Sc5Al3N8 (P4mm)

The starting structure is that of ScN (Fm-3m), with 3/8 of the Sc replaced by Al in one ordered arrangement.

Structure relaxed by HSE06 in our DFT code. Relaxed separately: r2SCAN (our DFT code), the machine-learned potential PET-MAD-S 1.6 and r2SCAN+D3(BJ)-ATM (our DFT code).

Computing times, on virtual CPUs of a shared AMD EPYC server
Method | k-points | One run
HSE06 (our DFT code) | 6×6×3 | 76 s on 2 CPUs
r2SCAN (our DFT code) | 6×6×3 | 49 s on 1 CPU
r2SCAN+D3(BJ)-ATM (our DFT code) | 6×6×3 | 22 s on 1 CPU
DD-RSH-CAM (VASP) | 3×3×2 | not given
PET-MAD-S 1.6 | n/a | under 1 s on 1 CPU
One run is the wall time to compute the 16-atom cell from scratch, at fixed geometry with those k-points, plus any analysis of its bands, orbitals and charges, which differs between methods. One run of DD-RSH-CAM (VASP) leaves out the run for its permittivity.

Tetragonal, P4mm (No. 99), with a = 4.381 Å, c = 8.579 Å
N 2c (0, 1/2, 0.736), 1b (1/2, 1/2, 0.486), 2c (0, 1/2, 0.264), 1a (0, 0, 0.001), 1b (1/2, 1/2, 0.014), 1a (0, 0, 0.500)
Al 2c (0, 1/2, 0.495), 1b (1/2, 1/2, 0.258)
Sc 2c (0, 1/2, 0.007), 1a (0, 0, 0.742), 1a (0, 0, 0.260), 1b (1/2, 1/2, 0.735)

Sc has 6 N at 2.05 to 2.39 Å; Al has 6 N at 1.96 to 2.19 Å.

Property | HSE06 | r2SCAN | PET-MAD-S 1.6 | r2SCAN+D3(BJ)-ATM
Band gap (eV) | 1.27 | 0.63 | n/a | 0.62
Formation energy (eV/atom) | −1.701 | −1.797 | −1.845 | −1.854
Volume per atom (Å³) | 10.29 | 10.36 | 10.27 | 10.28
Bulk modulus (GPa) | n/a | n/a | 211 | n/a
Harmonic-mean hole mass (m_e) | n/a | 0.39 | n/a | 0.39
Shear modulus (GPa) | n/a | n/a | 176 | n/a

In HSE06 the gap is direct. SG4 typically makes a semiconductor's gap 1.2 eV too narrow. SG4 in the program VASP disagrees on the band gap, giving 0.12 eV. Local-orbital LDA in the program CP2K disagrees on the band gap, giving 0.14 eV.

At 0 K, PBEsol in our DFT code finds no imaginary vibration at the zone centre.